Relaxed structures: W3GeSi5

Films of W3GeSi5 with (010) faces were cut to different thicknesses. Each has the bulk's composition, and bare surfaces. Indices refer to the conventional cell of the ordered crystal (Fmm2). On the tetragonal axes of the simpler crystal in which Si and Ge aren't told apart, (010) is of the type {110}. The in-plane lattice was held at the bulk's, and all atoms relaxed.

The (010) surface of W3GeSi5 (Fmm2), 6.8 Å film, relaxed in PBEsol:
9
Lattice="4.5486 0 0 -2.2677 3.943 0 0 0 17.611" pbc="T T F"
Si 4.498 0.029 6.432
Si 2.321 1.289 6.486
W 0.026 2.616 6.661
W 3.408 0.66 8.805
Si 1.13 1.977 8.805
Ge -1.148 3.295 8.805
W 0.026 2.616 10.95
Si 2.321 1.289 11.125
Si 4.498 0.029 11.179

The (010) surface of W3GeSi5 (Fmm2), 13.7 Å film, relaxed in PBEsol:
18
Lattice="4.5486 0 0 -2.2677 3.943 0 0 0 24.4438" pbc="T T F"
Si 4.498 0.029 6.441
Si 2.325 1.286 6.5
W 0.026 2.616 6.632
W 3.408 0.66 8.843
Si 1.125 1.98 8.785
Ge -1.141 3.291 8.779
Si 4.541 0.004 11.108
Si 2.283 1.311 11.074
W 0.014 2.623 11.107
W 3.422 0.652 13.337
Si 1.133 1.976 13.336
Si -1.125 3.282 13.37
W 0 2.631 15.601
Si 4.534 0.009 15.659
Ge 2.267 1.32 15.665
W 3.435 0.644 17.812
Si -1.083 3.258 17.944
Si 1.09 2 18.003

The (010) surface of W3GeSi5 (Fmm2), 20.5 Å film, relaxed in PBEsol:
27
Lattice="4.5486 0 0 -2.2677 3.943 0 0 0 31.2766" pbc="T T F"
Si 4.499 0.029 6.443
Si 2.324 1.287 6.503
W 0.026 2.616 6.639
W 3.408 0.66 8.848
Si 1.127 1.979 8.785
Ge -1.142 3.292 8.779
Si 4.541 0.004 11.105
Si 2.283 1.311 11.071
W 0.015 2.623 11.11
Si 1.131 1.977 13.328
W 3.424 0.651 13.351
Si -1.12 3.279 13.362
Si 4.536 0.007 15.638
Ge 2.268 1.319 15.638
W -0.002 2.632 15.638
W 3.424 0.651 17.926
Si 1.131 1.977 17.948
Si -1.12 3.279 17.914
Si 4.541 0.004 20.171
Si 2.283 1.311 20.206
W 0.015 2.623 20.166
W 3.408 0.66 22.429
Si 1.127 1.979 22.491
Ge -1.142 3.292 22.498
W 0.026 2.616 24.638
Si 4.499 0.029 24.833
Si 2.324 1.287 24.774
